Crystal record: WZrN2 (P63/mmc)

This crystal was built from WMoN2 (P63/mmc; itself made from MoN by substitution) by replacing Mo by Zr.

How was it computed?
VASP relaxed the cell in PBE, with PBE PAW potentials (N, Zr_sv, W_sv), a 520 eV cutoff, Gaussian smearing of 0.1 eV. A copy was also relaxed with the machine-learned potential PET-OMat-S.

Computing times, on virtual CPUs of a shared server
Method | k-points | One run
PBE (VASP) | 15×15×3 | 2.3 min on 1 CPU
PET-OMat-S | n/a | under 1 s on 1 CPU
One run is the wall time to compute the 8-atom cell from scratch, at fixed geometry with those k-points, plus any analysis of its bands, orbitals and charges, which differs between methods.

A machine-learned potential finds that this structure, once disturbed, distorts and gains at least 24 meV per atom. The density of states is a broadened average over interpolated bands, and can be 20% or more from the value at the Fermi level itself.

Where are the atoms?
The crystal is hexagonal (P63/mmc). Its primitive cell in extended XYZ format, in Å:
8
Lattice="2.974 0 0 -1.487 2.5755 0 0 0 11.7986" pbc="T T T"
N 0 1.717 4.529
N 1.487 0.859 7.27
N 1.487 0.859 10.428
N 0 1.717 1.371
Zr 0 0 2.95
Zr 0 0 8.849
W 0 0 5.899
W 0 0 0

What does the calculation predict?
Method | Formation energy (eV/atom) | Volume per atom (Å³) | Bulk modulus (GPa) | Density of states at E_F (states/eV per atom)
PBE | −0.746 | 11.30 | n/a | 0.48
PET-OMat-S | −0.824 | 11.16 | 294 | n/a

It has no band gap in PBE, and the states at the Fermi level are mainly W d and Zr d.

What is known of its stability?
At 0 K, PET-OMat-S finds it unstable, with imaginary vibration in a supercell of 32 atoms (down to 159i cm⁻¹).